Crystal record: Mg3Y3CuZn2 (P-62m)

The starting structure is a calculated one from the Open Quantum Materials Database.

Structure relaxed by r2SCAN in our DFT code. Also run on that structure: the hybrid HSE06 (our DFT code). Relaxed separately: PBEsol (our DFT code) and the machine-learned potential PET-OMat-S.

Computing times, on virtual CPUs of a shared AMD EPYC server
Method | k-points | One run
r2SCAN (our DFT code) | 5×5×8 | 57 s on 1 CPU
r2SCAN (VASP) | 5×5×8 | not given
PBEsol (our DFT code) | 5×5×8 | 26 s on 1 CPU
r2SCAN+SOC (our DFT code) | 5×5×8 | 1.9 min on 1 CPU
r2SCAN-L (VASP) | 5×5×8 | not given
HSE06 (our DFT code) | 5×5×8 | 65 s on 6 CPUs
HISS (our DFT code) | 5×5×8 | 76 s on 6 CPUs
PET-OMat-S | n/a | under 1 s on 1 CPU
One run is the wall time to compute the 9-atom cell from scratch, at fixed geometry with those k-points, plus any analysis of its bands, orbitals and charges, which differs between methods.

HSE06 tends to make a metal's bands too wide and its moments too large, so a GGA is often nearer to measurement. The density of states is a broadened average over interpolated bands, and can be 20% or more from the value at the Fermi level itself.

data_Mg3Y3CuZn2
_symmetry_space_group_name_H-M 'P-62m'
_symmetry_Int_Tables_number 189
_cell_length_a 7.476
_cell_length_b 7.476
_cell_length_c 4.135
_cell_angle_alpha 90
_cell_angle_beta 90
_cell_angle_gamma 120
loop_
_atom_site_label
_atom_site_fract_x
_atom_site_fract_y
_atom_site_fract_z
Mg1 0 0.2402 0.5
Cu1 0 0 0
Zn1 0.3333 0.6667 0.5
Y1 0 0.5914 0

Property | r2SCAN | HSE06 | PBEsol | PET-OMat-S
Formation energy (eV/atom) | −0.296 | n/a | −0.258 | −0.277
Volume per atom (Å³) | 22.24 | n/a | 21.58 | 22.26
Bulk modulus (GPa) | n/a | n/a | 61 | 56
Density of states at E_F (states/eV per atom) | 0.77 | 0.62 | 0.91 | n/a
Shear modulus (GPa) | n/a | n/a | 30 | 21
Debye temperature from elasticity (K) | n/a | n/a | 305 | 258
Highest phonon at Γ (cm⁻¹) | n/a | n/a | 262 | 253

It has no band gap in r2SCAN. It has none in HSE06 or HISS either.

At 0 K, PBEsol finds no imaginary vibration at the zone centre.